Relaxed structures: BaAl2TiO6

In BaAl2TiO6, every Ti atom was replaced by Zr or Hf. Each began in the structure of BaAl2TiO6, and the atoms and the lattice relaxed within its symmetry.

BaAl2TiO6 (R32), unstable to distortion according to a learned potential, relaxed in HSE06 (our DFT code):
{"group": "R32", "cell": {"a": 5.274, "c": 13.39}, "sites": [["Al", "6c", 0, 0, 0.2598], ["Ba", "3a", 0, 0, 0], ["O", "9d", 0, 0.4638, 0], ["O", "9e", 0, 0.6453, 0.5], ["Ti", "3b", 0, 0, 0.5]]}

BaAl2ZrO6 (R32), unstable to distortion according to a learned potential, relaxed in HSE06 (our DFT code):
{"group": "R32", "cell": {"a": 5.332, "c": 13.122}, "sites": [["Al", "6c", 0, 0, 0.2549], ["Ba", "3a", 0, 0, 0], ["O", "9d", 0, 0.4652, 0], ["O", "9e", 0, 0.6144, 0.5], ["Zr", "3b", 0, 0, 0.5]]}

BaAl2HfO6 (R32), unstable to distortion according to a learned potential, relaxed in HSE06 (our DFT code):
{"group": "R32", "cell": {"a": 5.329, "c": 13.106}, "sites": [["Al", "6c", 0, 0, 0.2545], ["Ba", "3a", 0, 0, 0], ["Hf", "3b", 0, 0, 0.5], ["O", "9d", 0, 0.465, 0], ["O", "9e", 0, 0.6154, 0.5]]}

BaAl2ZrO6 (R32), held on the lattice of BaAl2TiO6, relaxed in HSE06 (our DFT code):
{"group": "R32", "cell": {"a": 5.274, "c": 13.391}, "sites": [["Al", "6c", 0, 0, 0.2554], ["Ba", "3a", 0, 0, 0], ["O", "9d", 0, 0.469, 0], ["O", "9e", 0, 0.6129, 0.5], ["Zr", "3b", 0, 0, 0.5]]}

BaAl2ZrO6 (R32), held on the lattice of BaAl2TiO6, relaxed in PBEsol (VASP):
{"group": "R32", "cell": {"a": 5.274, "c": 13.265}, "sites": [["Al", "6c", 0, 0, 0.2542], ["Ba", "3a", 0, 0, 0], ["O", "9d", 0, 0.4689, 0], ["O", "9e", 0, 0.6101, 0.5], ["Zr", "3b", 0, 0, 0.5]]}

BaAl2ZrO6 (R32), held on the lattice of BaAl2TiO6, relaxed in r2SCAN (our DFT code):
{"group": "R32", "cell": {"a": 5.286, "c": 13.37}, "sites": [["Al", "6c", 0, 0, 0.2551], ["Ba", "3a", 0, 0, 0], ["O", "9d", 0, 0.4698, 0], ["O", "9e", 0, 0.6108, 0.5], ["Zr", "3b", 0, 0, 0.5]]}
